ScTaIn2 (Cmmm)

ScTaIn2 was modelled from ScTaSn2 (Pmn21; itself made from TiSi by substitution) by replacing Sn by In.

We optimised the atoms and lattice with plane-wave PBEsol in VASP, keeping the symmetry. For comparison we relaxed it with the machine-learned potential PET-OMat-S.

Computing times, on virtual CPUs of a shared server
Method | k-points | One run
PBEsol (VASP) | 8×5×6 | 4.3 min on 1 CPU
PET-OMat-S | n/a | under 1 s on 1 CPU
One run is the wall time to compute the 8-atom cell from scratch, at fixed geometry with those k-points, plus any analysis of its bands, orbitals and charges, which differs between methods.

The cell's proportions changed by 56% as it relaxed. The relaxed crystal lies within 0.1 Å of the higher symmetry P4/mmm. In a test of crystals so near a higher symmetry, about one in twenty had stopped over 1 meV per atom short of its minimum. The density of states is a broadened average over interpolated bands, and can be 20% or more from the value at the Fermi level itself.

The crystal is orthorhombic (Cmmm). Its 8-atom cell in JSON:
{"lattice_angstrom": [[4.2499, 0.0, 0.0], [0.0, 8.7909, 0.0], [0.0, 0.0, 4.2683]], "species": ["Sc", "Sc", "In", "In", "In", "In", "Ta", "Ta"], "fractional": [[0.0, 0.0, 0.25], [0.5, 0.0, 0.75], [0.0, 0.2563, 0.75], [0.5, 0.2563, 0.25], [0.5, 0.7437, 0.25], [0.0, 0.7437, 0.75], [0.5, 0.5, 0.75], [0.0, 0.5, 0.25]]}

Property | PBEsol | PET-OMat-S
Formation energy (eV/atom) | −0.138 | −0.091
Volume per atom (Å³) | 19.93 | 20.83
Bulk modulus (GPa) | n/a | 97
Density of states within 0.4 eV of E_F (states/eV per atom) | 0.66 | n/a

It has no band gap in PBEsol, and the states at the Fermi level are mainly Sc d.

At 0 K, PET-OMat-S finds no imaginary vibration in a supercell of 32 atoms.